Relaxed structures: LuSbPNF2

Biaxial strain was applied to LuSbPNF2 in the (010) plane. Positive strain is tensile. Indices refer to the conventional cell of the ordered crystal (Pm). The atoms and the rest of the lattice relaxed, so that the only stress is the imposed one.

LuSbPNF2 (Pm), relaxed in PBE (VASP):
{"group": "Pm", "cell": {"a": 7.079, "b": 3.767, "c": 8.314, "beta": 97.83}, "sites": [["F", "1a", 0.2008, 0, 0.6415], ["F", "1a", 0.7804, 0, 0.4751], ["F", "1b", 0.054, 0.5, 0.4218], ["F", "1b", 0.5125, 0.5, 0.4745], ["Lu", "1b", 0.2971, 0.5, 0.6233], ["Lu", "1b", 0.7627, 0.5, 0.3528], ["N", "1a", 0.7491, 0, 0.1468], ["N", "1b", 0.4697, 0.5, 0.8673], ["P", "1a", 0.2738, 0, 0.2018], ["P", "1b", 0.9343, 0.5, 0.806], ["Sb", "1a", 0.4911, 0, 0.9883], ["Sb", "1a", 0.9744, 0, 0.0008]]}

LuSbPNF2 (Pm), +0.8% biaxial strain in the (010) plane, relaxed in PBE (VASP):
{"group": "Pm", "cell": {"a": 7.138, "b": 3.754, "c": 8.377, "beta": 97.81}, "sites": [["F", "1a", 0.2029, 0, 0.643], ["F", "1a", 0.7808, 0, 0.4744], ["F", "1b", 0.0534, 0.5, 0.4245], ["F", "1b", 0.5136, 0.5, 0.4737], ["Lu", "1b", 0.2996, 0.5, 0.6216], ["Lu", "1b", 0.7639, 0.5, 0.3529], ["N", "1a", 0.7473, 0, 0.1466], ["N", "1b", 0.4686, 0.5, 0.8659], ["P", "1a", 0.2724, 0, 0.1997], ["P", "1b", 0.9341, 0.5, 0.8079], ["Sb", "1a", 0.4906, 0, 0.9881], ["Sb", "1a", 0.9727, 0, 0.0016]]}

LuSbPNF2 (Pm), +1.6% biaxial strain in the (010) plane, relaxed in PBE (VASP):
{"group": "Pm", "cell": {"a": 7.195, "b": 3.741, "c": 8.444, "beta": 97.81}, "sites": [["F", "1a", 0.2048, 0, 0.6439], ["F", "1a", 0.781, 0, 0.4737], ["F", "1b", 0.0527, 0.5, 0.4271], ["F", "1b", 0.5147, 0.5, 0.4731], ["Lu", "1b", 0.3021, 0.5, 0.6199], ["Lu", "1b", 0.765, 0.5, 0.3529], ["N", "1a", 0.7456, 0, 0.1465], ["N", "1b", 0.4675, 0.5, 0.8645], ["P", "1a", 0.2713, 0, 0.1977], ["P", "1b", 0.9338, 0.5, 0.8101], ["Sb", "1a", 0.4903, 0, 0.9878], ["Sb", "1a", 0.9712, 0, 0.0027]]}

LuSbPNF2 (Pm), +2.4% biaxial strain in the (010) plane, relaxed in PBE (VASP):
{"group": "Pm", "cell": {"a": 7.251, "b": 3.73, "c": 8.51, "beta": 97.81}, "sites": [["F", "1a", 0.2069, 0, 0.6447], ["F", "1a", 0.7813, 0, 0.4729], ["F", "1b", 0.0522, 0.5, 0.4294], ["F", "1b", 0.5158, 0.5, 0.4726], ["Lu", "1b", 0.3045, 0.5, 0.6182], ["Lu", "1b", 0.7662, 0.5, 0.3528], ["N", "1a", 0.7439, 0, 0.1466], ["N", "1b", 0.4663, 0.5, 0.8632], ["P", "1a", 0.2704, 0, 0.1957], ["P", "1b", 0.9328, 0.5, 0.8125], ["Sb", "1a", 0.49, 0, 0.9874], ["Sb", "1a", 0.9697, 0, 0.0039]]}

LuSbPNF2 (Pm), +2.4% biaxial strain in the (010) plane, other dimensions held, relaxed in PBE (VASP):
{"group": "Pm", "cell": {"a": 7.251, "b": 3.766, "c": 8.51, "beta": 97.81}, "sites": [["F", "1a", 0.2099, 0, 0.6432], ["F", "1a", 0.7788, 0, 0.4705], ["F", "1b", 0.0506, 0.5, 0.4312], ["F", "1b", 0.5151, 0.5, 0.4735], ["Lu", "1b", 0.304, 0.5, 0.6205], ["Lu", "1b", 0.7653, 0.5, 0.3537], ["N", "1a", 0.7447, 0, 0.1457], ["N", "1b", 0.4663, 0.5, 0.8648], ["P", "1a", 0.2702, 0, 0.1951], ["P", "1b", 0.935, 0.5, 0.8121], ["Sb", "1a", 0.4905, 0, 0.9868], ["Sb", "1a", 0.9695, 0, 0.003]]}
